Hf3TaBi2As2 (P3m1)

This crystal was modelled from Hf3ZrBi2As2 (P3m1) by replacing Zr by Ta.

How was it computed?
Structure relaxed by r2SCAN in our DFT code. Relaxed separately: PBEsol (our DFT code) and the machine-learned potential PET-OMAD-S.

Computing times, on virtual CPUs of a shared AMD EPYC server
Method | k-points | One run
r2SCAN (our DFT code) | 12×12×3 | 2.6 min on 1 CPU
PBEsol (our DFT code) | 12×12×3 | 93 s on 1 CPU
MS0 (VASP) | 12×12×3 | not given
r2SCAN+SOC (our DFT code) | 12×12×3 | 3.2 min on 2 CPUs
HSE06 (our DFT code) | 10×10×3 | 96 s on 8 CPUs
HSEsol (our DFT code) | 10×10×3 | 1.7 min on 8 CPUs
PET-OMAD-S | n/a | under 1 s on 1 CPU
One run is the wall time to compute the 8-atom cell from scratch, at fixed geometry with those k-points, plus any analysis of its bands, orbitals and charges, which differs between methods.

A machine-learned potential finds that this structure, once disturbed, distorts and gains at least 19 meV per atom. The density of states is a broadened average over interpolated bands, and can be 20% or more from the value at the Fermi level itself.

Where are the atoms?
The crystal is trigonal (P3m1). Its primitive cell in extended XYZ format, in Å:
8
Lattice="3.9377 0 0 -1.9689 3.4102 0 0 0 13.0634" pbc="T T T"
As 1.969 1.137 5.193
As 1.969 1.137 11.639
Ta 0 2.273 10.43
Hf 0 0 12.962
Hf 0 0 3.829
Hf 0 2.273 6.555
Bi 0 0 8.526
Bi 0 2.273 1.872

What does the calculation predict?
Formation energy (eV/atom): r2SCAN gives −0.517, PBEsol gives −0.478, PET-OMAD-S gives −0.475
Volume per atom (Å³): r2SCAN gives 21.93, PBEsol gives 21.41, PET-OMAD-S gives 21.48
Bulk modulus (GPa): r2SCAN gives 118, PBEsol gives 120, PET-OMAD-S gives 114
Density of states at E_F (states/eV per atom): r2SCAN gives 0.35, PBEsol gives 0.36
Shear modulus (GPa): r2SCAN gives 58, PBEsol gives 57, PET-OMAD-S gives 51
Debye temperature from elasticity (K): r2SCAN gives 258, PBEsol gives 255, PET-OMAD-S gives 242

It has no band gap in r2SCAN, and the states at the Fermi level are mainly Hf d and Ta d. It has none in HSE06 or HSEsol either.

What is known of its stability?
At 0 K, PBEsol finds no imaginary vibration at the zone centre, though PET-OMAD-S finds it unstable, with imaginary vibration in a supercell of 32 atoms (down to 58i cm⁻¹).